Relaxed structures: InGa5Se2S4

Sheets with different numbers of layers were taken from layered InGa5Se2S4, stacked as in the bulk. Each sheet stands free in vacuum, and its atoms and in-plane lattice relaxed.

InGa5Se2S4 (Cm), relaxed in rVV10 (our DFT code):
{"group": "Cm", "cell": {"a": 15.988, "b": 3.77, "c": 11.717, "beta": 124.07}, "sites": [["Ga", "2a", 0.0785, 0, 0.9838], ["Ga", "2a", 0.0949, 0.5, 0.3531], ["Ga", "2a", 0.2301, 0.5, 0.3099], ["Ga", "2a", 0.2628, 0, 0.6858], ["Ga", "2a", 0.4021, 0, 0.6507], ["In", "2a", 0.4288, 0.5, 0.0185], ["S", "2a", 0.1514, 0.5, 0.5888], ["S", "2a", 0.1892, 0.5, 0.08], ["S", "2a", 0.299, 0, 0.9116], ["S", "2a", 0.4833, 0.5, 0.2715], ["Se", "2a", 0.0265, 0, 0.7398], ["Se", "2a", 0.3534, 0, 0.4063]]}

A sheet of InGa5Se2S4 (Cm), 1 layer, relaxed in HSE06+D3 (VASP):
12
Lattice="9.7648 0.0013 0 -0.6947 3.6161 0 0 0 17.957" pbc="T T F"
Se 6.982 3.216 6.511
Se 4.161 0.8 6.63
S 0.732 2.015 6.649
Ga 0.039 0.007 7.636
Ga 6.31 1.212 7.758
Ga 2.733 2.4 7.803
Ga 6.287 1.208 10.221
In 9.057 3.615 10.244
Ga 2.793 2.411 10.26
S 4.885 2.813 11.201
S 2.21 0.425 11.364
S 8.23 1.581 11.438

A sheet of InGa5Se2S4 (Cm), 1 layer, relaxed in rVV10 (our DFT code):
12
Lattice="9.9656 -0.0029 0 -0.7106 3.6986 0 0 0 17.957" pbc="T T F"
Se 7.121 3.286 6.477
Se 4.242 0.815 6.595
S 0.745 2.061 6.627
Ga 0.036 0.007 7.623
Ga 6.434 1.236 7.748
Ga 2.79 2.454 7.793
Ga 6.416 1.233 10.233
Ga 2.855 2.466 10.271
In 9.243 3.693 10.262
S 4.986 2.876 11.226
S 2.264 0.435 11.391
S 8.396 1.613 11.471

A sheet of InGa5Se2S4 (Cm), 1 layer, relaxed in r2SCAN+D3(BJ) (our DFT code):
12
Lattice="9.7729 -0.0019 0 -0.6965 3.6253 0 0 0 17.957" pbc="T T F"
Se 6.984 3.221 6.523
Se 4.163 0.8 6.649
S 0.732 2.02 6.656
Ga 0.037 0.007 7.638
Ga 6.315 1.213 7.769
Ga 2.733 2.405 7.815
Ga 6.295 1.21 10.211
In 9.063 3.621 10.233
Ga 2.795 2.417 10.251
S 4.889 2.819 11.184
S 2.218 0.426 11.355
S 8.234 1.582 11.434

A sheet of InGa5Se2S4 (Cm), 2 layers, relaxed in HSE06+D3 (VASP):
24
Lattice="9.7993 0.0011 0 -0.6973 3.6292 0 0 0 25.8659" pbc="T T F"
Se 7.011 3.229 6.426
Se 4.18 0.803 6.536
S 0.736 2.023 6.56
Ga 0.044 0.008 7.546
Ga 6.333 1.217 7.662
Ga 2.747 2.409 7.702
Ga 6.309 1.212 10.124
Ga 2.808 2.421 10.158
In 9.096 3.629 10.154
S 4.903 2.824 11.098
S 2.226 0.428 11.255
S 8.262 1.587 11.329
Se 6.225 1.196 14.535
Se 2.704 2.401 14.644
S 9.061 3.622 14.658
Ga 8.365 1.607 15.638
Ga 1.968 0.378 15.806
Ga 4.855 2.814 15.772
In 8.312 1.597 18.247
Ga 4.831 2.81 18.232
Ga 2.027 0.389 18.262
S 4.122 0.792 19.205
S 0.744 2.025 19.359
S 6.786 3.185 19.434

A sheet of InGa5Se2S4 (Cm), 2 layers, relaxed in rVV10 (our DFT code):
24
Lattice="9.9759 -0.0034 0 -0.7115 3.7034 0 0 0 25.8659" pbc="T T F"
Se 7.129 3.29 6.481
Se 4.247 0.816 6.593
S 0.746 2.063 6.625
Ga 0.039 0.007 7.622
Ga 6.439 1.237 7.746
Ga 2.793 2.457 7.788
Ga 6.421 1.234 10.231
Ga 2.859 2.469 10.266
In 9.259 3.699 10.261
S 4.99 2.879 11.225
S 2.27 0.436 11.386
S 8.408 1.615 11.459
Se 6.329 1.216 14.407
Se 2.75 2.448 14.511
S 9.228 3.693 14.525
Ga 8.515 1.636 15.52
Ga 2.007 0.386 15.702
Ga 4.936 2.868 15.676
Ga 2.07 0.398 18.182
In 8.468 1.627 18.162
Ga 4.92 2.865 18.157
S 4.2 0.807 19.146
S 0.766 2.067 19.297
S 6.913 3.248 19.373

A sheet of InGa5Se2S4 (Cm), 2 layers, relaxed in r2SCAN+D3(BJ) (our DFT code):
24
Lattice="9.7742 -0.0021 0 -0.6967 3.6262 0 0 0 25.8659" pbc="T T F"
Se 6.985 3.222 6.519
Se 4.165 0.8 6.64
S 0.733 2.021 6.647
Ga 0.04 0.008 7.629
Ga 6.315 1.213 7.762
Ga 2.734 2.405 7.805
Ga 6.294 1.209 10.204
Ga 2.796 2.417 10.24
In 9.07 3.623 10.223
S 4.889 2.819 11.177
S 2.221 0.427 11.342
S 8.239 1.583 11.414
Se 6.202 1.191 14.457
Se 2.698 2.398 14.572
S 9.042 3.617 14.564
Ga 8.344 1.603 15.542
Ga 1.962 0.377 15.731
Ga 4.842 2.81 15.702
In 8.294 1.594 18.139
Ga 4.824 2.807 18.14
Ga 2.022 0.389 18.168
S 4.114 0.79 19.11
S 0.747 2.024 19.269
S 6.773 3.181 19.345
